Relaxed structures: TlSnCl3

In TlSnCl3, one Sn atom in 6 was replaced by Ga, In or Bi. All runs used one cell of 30 atoms, in which the atoms and the lattice relaxed.

Ga substituting for Sn in TlSnCl3 (R3c), 1 in 6, spin-polarized, relaxed in PBEsol:
30
Lattice="6.5052 -3.7558 0.0163 0 7.5116 0 -0.0472 0 18.8403" pbc="T T T"
Tl 6.459 -1.878 0.03
Sn 2.12 5.634 0.875
Cl 1.57 0.481 2.389
Cl 0.346 3.981 2.386
Cl 4.432 4.927 2.397
Tl 4.282 1.878 3.313
Sn 6.449 -1.878 4.12
Cl 4.747 -0.218 5.676
Cl 2.226 2.519 5.67
Cl 5.856 3.334 5.679
Tl 2.106 5.634 6.473
Sn 4.272 1.878 7.395
Cl 2.634 0.142 8.865
Cl 3.583 4.161 8.867
Cl 0.084 5.086 8.859
Tl 6.435 -1.878 9.431
Ga 2.096 5.634 10.366
Cl 4.23 -1.345 11.772
Cl 0.562 -0.294 11.763
Cl 1.486 3.516 11.765
Tl 4.26 1.878 12.368
Sn 6.425 -1.878 13.348
Cl 5.823 0.426 14.836
Cl 2.211 1.245 14.827
Cl 4.726 3.963 14.833
Tl 2.083 5.634 15.54
Sn 4.249 1.878 16.541
Cl 3.684 -0.5 17.989
Cl 2.467 3.553 17.986
Cl 0.08 6.336 17.98

In substituting for Sn in TlSnCl3 (R3c), 1 in 6, spin-polarized, relaxed in PBEsol:
30
Lattice="6.6042 -3.813 0.0165 0 7.6259 0 -0.0468 0 18.6911" pbc="T T T"
Sn 2.152 5.719 0.898
Cl 4.564 -2.636 2.346
Cl 1.573 0.551 2.338
Cl 0.309 3.992 2.335
Tl 4.348 1.906 3.163
Sn 6.547 -1.906 4.046
Cl 4.715 -0.202 5.511
Cl 2.33 2.638 5.505
Cl 5.982 3.284 5.514
Tl 2.139 5.719 6.335
Sn 4.338 1.906 7.207
Cl 2.597 0.222 8.695
Cl 3.744 4.253 8.698
Cl 0.057 5.057 8.689
Tl 6.534 -1.906 9.382
In 2.129 5.719 10.293
Cl 4.411 -1.295 11.775
Cl 0.453 -0.233 11.765
Cl 1.512 3.434 11.768
Tl 4.325 1.906 12.394
Sn 6.524 -1.906 13.377
Cl 5.911 0.504 14.813
Cl 2.308 1.229 14.804
Cl 4.737 3.987 14.81
Tl 2.116 5.719 15.481
Sn 4.315 1.906 16.497
Cl 3.723 -0.554 17.893
Cl 2.474 3.646 17.89
Cl 0.132 6.44 17.884
Tl 6.51 -1.906 18.677

Bi substituting for Sn in TlSnCl3 (R3c), 1 in 6, spin-polarized, relaxed in PBEsol:
30
Lattice="6.5598 -3.7873 0.0164 0 7.5746 0 -0.0486 0 19.4158" pbc="T T T"
Tl 6.513 -1.894 0.069
Sn 2.138 5.681 0.942
Cl 4.509 -2.592 2.433
Cl 1.551 0.512 2.425
Cl 0.342 3.973 2.422
Tl 4.318 1.894 3.254
Sn 6.503 -1.894 4.146
Cl 4.679 -0.19 5.616
Cl 2.325 2.618 5.611
Cl 5.933 3.253 5.62
Tl 2.124 5.681 6.441
Sn 4.308 1.894 7.328
Cl 2.486 0.212 8.848
Cl 0.11 4.947 8.842
Cl 3.757 4.309 8.851
Tl 6.488 -1.894 9.889
Bi 2.113 5.681 10.607
Cl 4.357 -1.293 12.26
Cl 0.465 -0.247 12.25
Cl 1.506 3.433 12.253
Tl 4.294 1.894 13.159
Sn 6.478 -1.894 13.936
Cl 5.863 0.441 15.484
Cl 2.242 1.256 15.475
Cl 4.758 3.984 15.481
Tl 2.099 5.681 16.274
Sn 4.283 1.894 17.179
Cl 3.693 -0.509 18.646
Cl 2.493 3.604 18.643
Cl 0.094 6.374 18.637
